Relaxed structures: SnSi3C2Ge2

In SnSi3C2Ge2, every Sn atom was replaced by Zr, Hf, Ta or Pb. Each began in the structure of SnSi3C2Ge2, and the atoms and the lattice relaxed within its symmetry.

ZrSi3C2Ge2 (Pm), relaxed in r2SCAN (VASP):
{"group": "Pm", "cell": {"a": 5.225, "b": 3.579, "c": 7.027, "beta": 93.43}, "sites": [["C", "1a", 0.1998, 0, 0.2508], ["C", "1b", 0.7898, 0.5, 0.0117], ["Ge", "1a", 0.2733, 0, 0.7844], ["Ge", "1b", 0.7456, 0.5, 0.4822], ["Si", "1a", 0.0376, 0, 0.4787], ["Si", "1a", 0.9669, 0, 0.038], ["Si", "1b", 0.5755, 0.5, 0.7855], ["Zr", "1b", 0.4114, 0.5, 0.1686]]}

ZrSi3C2Ge2 (Pm), relaxed in PBEsol (VASP):
{"group": "Pm", "cell": {"a": 5.245, "b": 3.495, "c": 6.992, "beta": 94.56}, "sites": [["C", "1a", 0.2024, 0, 0.2586], ["C", "1b", 0.7952, 0.5, 0.0118], ["Ge", "1a", 0.2785, 0, 0.7951], ["Ge", "1b", 0.7356, 0.5, 0.4695], ["Si", "1a", 0.0449, 0, 0.4855], ["Si", "1a", 0.9574, 0, 0.0493], ["Si", "1b", 0.5878, 0.5, 0.7796], ["Zr", "1b", 0.3981, 0.5, 0.1506]]}

HfSi3C2Ge2 (Pm), relaxed in r2SCAN (VASP):
{"group": "Pm", "cell": {"a": 5.17, "b": 3.586, "c": 7.09, "beta": 91.83}, "sites": [["C", "1a", 0.2031, 0, 0.2376], ["C", "1b", 0.7784, 0.5, 0.0142], ["Ge", "1a", 0.2653, 0, 0.7737], ["Ge", "1b", 0.7497, 0.5, 0.4919], ["Hf", "1b", 0.4292, 0.5, 0.1893], ["Si", "1a", 0.0418, 0, 0.4703], ["Si", "1a", 0.9672, 0, 0.031], ["Si", "1b", 0.5652, 0.5, 0.7921]]}

HfSi3C2Ge2 (Pm), relaxed in PBEsol (VASP):
{"group": "Pm", "cell": {"a": 5.23, "b": 3.497, "c": 6.979, "beta": 94.07}, "sites": [["C", "1a", 0.206, 0, 0.2533], ["C", "1b", 0.7892, 0.5, 0.0149], ["Ge", "1a", 0.2737, 0, 0.7925], ["Ge", "1b", 0.7374, 0.5, 0.4728], ["Hf", "1b", 0.4062, 0.5, 0.1578], ["Si", "1a", 0.0456, 0, 0.4815], ["Si", "1a", 0.9592, 0, 0.0448], ["Si", "1b", 0.5827, 0.5, 0.7824]]}

TaSi3C2Ge2 (Pm), relaxed in r2SCAN (VASP):
{"group": "Pm", "cell": {"a": 5.134, "b": 3.27, "c": 7.448, "beta": 93.47}, "sites": [["C", "1a", 0.1924, 0, 0.8039], ["C", "1b", 0.7426, 0.5, 0.9813], ["Ge", "1a", 0.2422, 0, 0.2274], ["Ge", "1b", 0.7529, 0.5, 0.5125], ["Si", "1a", 0.1304, 0, 0.5338], ["Si", "1a", 0.937, 0, 0.9718], ["Si", "1b", 0.5763, 0.5, 0.2014], ["Ta", "1b", 0.4261, 0.5, 0.7679]]}

TaSi3C2Ge2 (Pm), relaxed in PBEsol (VASP):
{"group": "Pm", "cell": {"a": 5.161, "b": 3.166, "c": 7.534, "beta": 93.43}, "sites": [["C", "1a", 0.1852, 0, 0.8027], ["C", "1b", 0.7363, 0.5, 0.9815], ["Ge", "1a", 0.231, 0, 0.2248], ["Ge", "1b", 0.7539, 0.5, 0.5163], ["Si", "1a", 0.1473, 0, 0.5353], ["Si", "1a", 0.9314, 0, 0.9666], ["Si", "1b", 0.5845, 0.5, 0.2033], ["Ta", "1b", 0.4305, 0.5, 0.7695]]}

PbSi3C2Ge2 (Pm), relaxed in r2SCAN (VASP):
{"group": "Pm", "cell": {"a": 5.178, "b": 3.633, "c": 7.31, "beta": 91.15}, "sites": [["C", "1a", 0.1787, 0, 0.2274], ["C", "1b", 0.7736, 0.5, 0.9977], ["Ge", "1a", 0.2644, 0, 0.7602], ["Ge", "1b", 0.7724, 0.5, 0.5149], ["Pb", "1b", 0.4571, 0.5, 0.228], ["Si", "1a", 0.039, 0, 0.4636], ["Si", "1a", 0.9645, 0, 0.0168], ["Si", "1b", 0.5502, 0.5, 0.7915]]}

PbSi3C2Ge2 (Pm), relaxed in PBEsol (VASP):
{"group": "Pm", "cell": {"a": 5.175, "b": 3.604, "c": 7.306, "beta": 91.28}, "sites": [["C", "1a", 0.1801, 0, 0.2262], ["C", "1b", 0.7752, 0.5, 0.9991], ["Ge", "1a", 0.2607, 0, 0.7603], ["Ge", "1b", 0.771, 0.5, 0.5158], ["Pb", "1b", 0.4577, 0.5, 0.227], ["Si", "1a", 0.0421, 0, 0.4621], ["Si", "1a", 0.9619, 0, 0.017], ["Si", "1b", 0.5513, 0.5, 0.7927]]}
